Crystal record: La3RhPd2Ga3 (P-62m)

This crystal was built from Sc3RhPd2Ga3 (P-62m) by replacing Sc by La.

Our DFT code relaxed the cell in r2SCAN, with our DFT code's soft PAW datasets, plane waves to 500 eV, Gaussian smearing of 0.1 eV. That geometry also served for the hybrid HSE06 (our DFT code) and the hybrid HISS+SOC (our DFT code). A copy was also relaxed with PBEsol (VASP).

Computing times, on virtual CPUs of a shared AMD EPYC server
Method | k-points | One run
r2SCAN (our DFT code) | 5×5×9 | 60 s on 1 CPU
PBEsol (VASP) | 5×5×9 | not given
OFR2 (VASP) | 5×5×9 | not given
LAK (VASP) | 5×5×9 | not given
HSE06 (our DFT code) | 5×5×9 | 48 s on 8 CPUs
HISS+SOC (our DFT code) | 5×5×9 | 6.3 min on 16 CPUs
One run is the wall time to compute the 9-atom cell from scratch, at fixed geometry with those k-points, plus any analysis of its bands, orbitals and charges, which differs between methods.

The cell's proportions changed by 35% as it relaxed. HSE06 tends to make a metal's bands too wide and its moments too large, so a GGA is often nearer to measurement. HISS+SOC tends to make a metal's bands too wide and its moments too large, so a GGA is often nearer to measurement. HISS is a doubly range-separated hybrid on PBE, with exact exchange only at middle range. The density of states is a broadened average over interpolated bands, and can be 20% or more from the value at the Fermi level itself.

The crystal is hexagonal (P-62m). Its primitive cell in POSCAR format:
La3RhPd2Ga3
1.0
7.2377 0 0
-3.6189 6.268 0
0 0 4.2518
La Ga Rh Pd
3 3 1 2
Direct
0 0.5879 0
0.5879 0 0
0.4121 0.4121 0
0 0.2235 0.5
0.2235 0 0.5
0.7765 0.7765 0.5
0 0 0
0.6667 0.3333 0.5
0.3333 0.6667 0.5

At 0 K, the machine-learned potential PET-OMAD-S finds no imaginary vibration in a supercell of 18 atoms.

Property | Method and value
Formation energy (eV/atom) | r2SCAN gives −0.883, PBEsol gives −0.834
Volume per atom (Å³) | r2SCAN gives 21.43, PBEsol gives 20.62
Density of states at E_F (states/eV per atom) | r2SCAN gives 0.54, HSE06 gives 0.44, PBEsol gives 0.56, HISS+SOC gives 0.42

It has no band gap in r2SCAN, and the states at the Fermi level are mainly La d and Ga p. It has none in HSE06 or HISS+SOC either. r2SCAN in the program GPAW has no result, as it didn't converge within the allowed steps. LDA in the program GPAW has no result, as it didn't converge within the allowed steps.